Relaxed structures: In2AlSb3

In In2AlSb3, every Sb atom was replaced by N, P or As. Each began in the structure of In2AlSb3, and the atoms and the lattice relaxed within its symmetry.

In2AlSb3 (C2/m), relaxed in PBEsol (VASP):
{"group": "C2/m", "cell": {"a": 6.693, "b": 5.282, "c": 8.829, "beta": 103.5}, "sites": [["Al", "2c", 0, 0, 0.5], ["In", "4i", 0.1686, 0.5, 0.1734], ["Sb", "2a", 0, 0, 0], ["Sb", "4i", 0.1695, 0.5, 0.65]]}

In2AlN3 (P-3m1), relaxed in PBEsol (VASP):
{"group": "P-3m1", "cell": {"a": 3.147, "c": 7.793}, "sites": [["Al", "1a", 0, 0, 0], ["In", "2d", "1/3", "2/3", 0.3234], ["N", "1b", 0, 0, 0.5], ["N", "2d", "1/3", "2/3", 0.8594]]}

In2AlP3 (C2/m), relaxed in PBEsol (VASP):
{"group": "C2/m", "cell": {"a": 5.983, "b": 4.557, "c": 8.526, "beta": 100.09}, "sites": [["Al", "2c", 0, 0, 0.5], ["In", "4i", 0.1672, 0.5, 0.1688], ["P", "2a", 0, 0, 0], ["P", "4i", 0.1325, 0.5, 0.6143]]}

In2AlAs3 (P-3m1), relaxed in PBEsol (VASP):
{"group": "P-3m1", "cell": {"a": 3.899, "c": 9.61}, "sites": [["Al", "1b", 0, 0, 0.5], ["As", "1a", 0, 0, 0], ["As", "2d", "1/3", "2/3", 0.6449], ["In", "2d", "1/3", "2/3", 0.174]]}

In2AlAs3 (Cm), held on the lattice of In2AlSb3, relaxed in PBEsol (VASP):
{"group": "Cm", "cell": {"a": 6.693, "b": 5.285, "c": 8.825, "beta": 103.53}, "sites": [["Al", "2a", 0.0358, 0, 0.5168], ["As", "2a", 0.0399, 0, 0.0732], ["As", "2a", 0.2415, 0.5, 0.6781], ["As", "2a", 0.4533, 0, 0.4344], ["In", "2a", 0.1787, 0.5, 0.1883], ["In", "2a", 0.3008, 0, 0.8592]]}
